Relaxed structures: Zr4Ru

Films of Zr4Ru were cut with (100), (110) or (101) faces. Each has the bulk's composition, and bare surfaces. The in-plane lattice was held at the bulk's, and all atoms relaxed.

The (100) surface of Zr4Ru (I4/m), 11.7 Å film, relaxed in r2SCAN:
15
Lattice="7.9102 0 0 0 3.3114 0 0 0 24.2749" pbc="T T F"
Zr 0.306 1.656 6.757
Zr 5.7 0 7.494
Ru 3.945 1.656 8.585
Zr 1.809 0 8.736
Zr 7.111 1.656 9.737
Zr 4.619 0 10.567
Zr 1.968 1.656 11.429
Ru 0 0 12.137
Zr 5.943 1.656 12.846
Zr 3.291 0 13.707
Zr 0.799 1.656 14.538
Zr 6.101 0 15.539
Ru 3.965 1.656 15.69
Zr 2.21 0 16.781
Zr 7.604 1.656 17.518

The (100) surface of Zr4Ru (I4/m), 11.7 Å film, relaxed in PBEsol:
15
Lattice="7.8085 0 0 0 3.268 0 0 0 24.2749" pbc="T T F"
Zr 0.357 1.634 6.805
Zr 5.693 0 7.541
Ru 3.896 1.634 8.588
Zr 1.741 0 8.827
Zr 7.034 1.634 9.785
Zr 4.567 0 10.555
Zr 1.993 1.634 11.434
Ru 0 0 12.137
Zr 5.816 1.634 12.841
Zr 3.241 0 13.72
Zr 0.775 1.634 14.49
Zr 6.068 0 15.448
Ru 3.912 1.634 15.687
Zr 2.116 0 16.734
Zr 7.451 1.634 17.47

The (110) surface of Zr4Ru (I4/m), 11.0 Å film, relaxed in r2SCAN:
10
Lattice="5.8333 -0.0013 0 -0.9392 3.1754 0 0 0 22.5453" pbc="T T F"
Zr 0.83 0.245 6.609
Zr 2.776 2.548 7.404
Ru 5.335 1.578 8.45
Zr 1.956 0.579 9.561
Zr 3.866 2.87 10.452
Zr 0.558 1.892 12.093
Zr 3.407 1.008 12.984
Ru 0.029 0.009 14.095
Zr 1.649 2.214 15.142
Zr 4.534 1.341 15.936

The (110) surface of Zr4Ru (I4/m), 11.0 Å film, relaxed in PBEsol:
10
Lattice="5.7582 -0.0008 0 -0.9269 3.1338 0 0 0 22.5453" pbc="T T F"
Zr 0.76 0.225 6.653
Zr 2.699 2.502 7.434
Ru 5.243 1.551 8.496
Zr 1.918 0.567 9.573
Zr 3.781 2.822 10.495
Zr 0.587 1.878 12.05
Zr 3.377 0.999 12.972
Ru 0.052 0.015 14.049
Zr 1.669 2.198 15.112
Zr 4.535 1.341 15.893

The (101) surface of Zr4Ru (I4/m), 12.1 Å film, relaxed in r2SCAN:
20
Lattice="5.8333 -0.0003 0 -0.4696 5.8143 0 0 0 24.5342" pbc="T T F"
Zr 1.361 1.537 6.564
Zr 4.377 0.363 7.127
Ru 0.417 5.186 7.799
Zr 2.731 3.668 8.394
Zr -0.149 2.541 8.856
Zr 2.426 0.796 9.411
Zr 4.796 5.413 10.068
Ru 1.399 4.07 10.748
Zr 3.807 2.797 11.417
Zr 0.866 1.625 11.996
Zr 2.888 5.675 12.539
Zr -0.054 4.503 13.117
Ru 2.355 3.229 13.786
Zr 4.791 1.886 14.466
Zr 1.797 0.689 15.123
Zr 3.903 4.758 15.678
Zr 1.022 3.631 16.141
Ru 3.337 2.114 16.736
Zr 5.68 1.121 17.408
Zr 2.393 5.762 17.97

The (101) surface of Zr4Ru (I4/m), 12.1 Å film, relaxed in PBEsol:
20
Lattice="5.7582 -0.0002 0 -0.4634 5.7395 0 0 0 24.5342" pbc="T T F"
Zr 1.35 1.513 6.643
Zr 4.29 0.354 7.189
Ru 0.406 5.097 7.865
Zr 2.707 3.607 8.421
Zr -0.154 2.478 8.911
Zr 2.398 0.79 9.467
Zr 4.706 5.337 10.103
Ru 1.378 4.017 10.766
Zr 3.765 2.755 11.432
Zr 0.838 1.58 11.998
Zr 2.868 5.625 12.536
Zr -0.059 4.45 13.102
Ru 2.327 3.188 13.768
Zr 4.757 1.868 14.431
Zr 1.771 0.676 15.067
Zr 3.86 4.727 15.623
Zr 0.998 3.598 16.113
Ru 3.299 2.108 16.669
Zr 5.638 1.112 17.346
Zr 2.356 5.693 17.892
